Trigonal YInN from first principles

This crystal was modelled from Sc2N (P63mc) by replacing Sc by In, then making a 2 + 2 superlattice of In and Y (0001) planes.

Structure relaxed by r2SCAN in the program VASP. Also run on that structure: mTASK (VASP). Relaxed separately: PBEsol (VASP) and the machine-learned potential PET-OMat-S.

Computing times, on virtual CPUs of a shared AMD EPYC server
Method | k-points | One run
r2SCAN (VASP) | 12×12×4 | not given
r2SCAN (GPAW) | 12×12×4 | 3.2 min on 8 CPUs
PBEsol (VASP) | 12×12×4 | not given
LAK (VASP) | 12×12×4 | not given
mTASK (VASP) | 12×12×4 | not given
PET-OMat-S | n/a | under 1 s on 1 CPU
One run is the wall time to compute the 6-atom cell from scratch, at fixed geometry with those k-points, plus any analysis of its bands, orbitals and charges, which differs between methods.

mTASK is a more strongly nonlocal form of the meta-GGA TASK, made for the gaps of low-dimensional materials. The density of states is a broadened average over interpolated bands, and can be 20% or more from the value at the Fermi level itself.

The crystal is trigonal (P3m1). Its primitive cell in extended XYZ format, in Å:
6
Lattice="3.449 0 0 -1.7245 2.9869 0 0 0 10.6913" pbc="T T T"
N 0 1.991 6.505
N 1.724 0.996 1.229
Y 0 0 10.604
Y 0 1.991 2.562
In 0 0 5.191
In 1.724 0.996 7.89

Property | r2SCAN | PBEsol | PET-OMat-S | mTASK
Formation energy (eV/atom) | −0.728 | −0.687 | −0.597 | n/a
Volume per atom (Å³) | 18.36 | 17.88 | 18.55 | n/a
Bulk modulus (GPa) | n/a | n/a | 84 | n/a
Density of states within 0.4 eV of E_F (states/eV per atom) | 0.40 | 0.40 | n/a | 0.35

It has no band gap in r2SCAN, and the states at the Fermi level are mainly Y d.

At 0 K, PET-OMat-S finds no imaginary vibration in a supercell of 24 atoms.